Crystal record: Fe3ZnMn4O12 (R-3)

The starting structure is that of Mn7CdO12 (R-3), with the Mn on one of its sites replaced by Fe, and Cd replaced by Zn.

VASP relaxed the atoms and the lattice in PBE+U, with PBE PAW potentials (O, Mn_pv, Fe_pv, Zn), a 520 eV cutoff, Gaussian smearing of 0.05 eV, U = 3.9 eV on Mn d, U = 5.3 eV on Fe d and 4×4×4 k-points along the computed cell's own vectors. r2SCAN was run once at that geometry, with no U, from the same starting spins. The spins are collinear and spin–orbit coupling is left out, so no moment has an orbital part. An atom's moment is the part within a sphere round it, so the atoms' moments needn't add up to the cell's. In a test, such moments on V to Ni lay typically 0.2 to 0.4 μB from measured ordered moments. In a test, a search of spin orders like the one below ended with antiparallel spins for three in four known antiferromagnets, and with parallel ones for seven in eight ferromagnets.

Computing times, on virtual CPUs of a shared server
Method | k-points | Work | Runs | Total CPU time
PBE+U (VASP) | 4×4×4 | 1 cell of 20 atoms, relaxed | 7 | 2.5 h
r2SCAN (VASP) | 4×4×4 | 1 cell of 20 atoms, fixed geometry | 1 | 36 min
A total includes any relaxation, mostly from another method's geometry, and further runs for band edges, spin states, other properties or references, whose cells and meshes can differ.

A machine-learned potential finds that the relaxed structure, once disturbed, distorts and gains about 17 meV per atom or more. The atoms moved far, or the cell changed much in shape, as it relaxed. So its bonds may not be those of the starting structure. In a metal, r2SCAN tends to overstate moments. The PBE+U formation energy is against the pure elements, each relaxed by the same method but with no U on Mn or Fe. It includes the fitted corrections of Wang et al. (2021) that the Materials Project uses: −0.687 eV for each O, −1.668 eV for each Mn and −2.256 eV for each Fe. In a test on known compounds, such values lay typically 0.05 eV per atom from measured enthalpies, and over 0.18 in one case of ten. It doesn't show whether the crystal is stable against other compounds.

The crystal is trigonal, R-3 (No. 148, hexagonal axes), with a = 10.649 Å, c = 6.405 Å. These and the sites are of the conventional cell, and the computed one has 20 atoms.

Element | Site | Position | Spin moment in PBE+U (μB) | Spin moment in r2SCAN (μB)
O | 18f | 0.1266, 0.4196, 0.0735 | 0.06 | 0.15
O | 18f | 0.1592, 0.1814, 0.1587 | −0.01 | 0.10
Mn | 9d | 0, 1/2, 1/2 | 3.94 | 3.80
Mn | 3b | 0, 0, 1/2 | 4.70 | 4.64
Fe | 9e | 0, 1/2, 0 | 4.12 | 3.80
Zn | 3a | 0, 0, 0 | −0.02 | 0.01

Property | Method and value
Net spin moment of the 20-atom cell | PBE+U gives 30.00 μB, r2SCAN gives 29.99 μB
Formation energy | PBE+U gives −1.677 eV/atom
Volume | PBE+U gives 10.48 Å³ per atom

In PBE+U the state given has parallel spins, and no gap or one of under 0.1 eV. Its spins started with sizes of 5 μB on Mn and 5 μB on Fe. The crystal was first relaxed from a start with parallel spins, and two other patterns of signs were then tried at that geometry. The first state is the one given. The nearest other had antiparallel spins that don't cancel, with a net moment of 2.29 μB for this cell, and lay 23 meV per atom of Fe or Mn above it. An order that wasn't tried may lie lower. The relaxation kept the symmetry of the atoms and their starting spins. Any distortions of under 0.02 Å were then averaged out.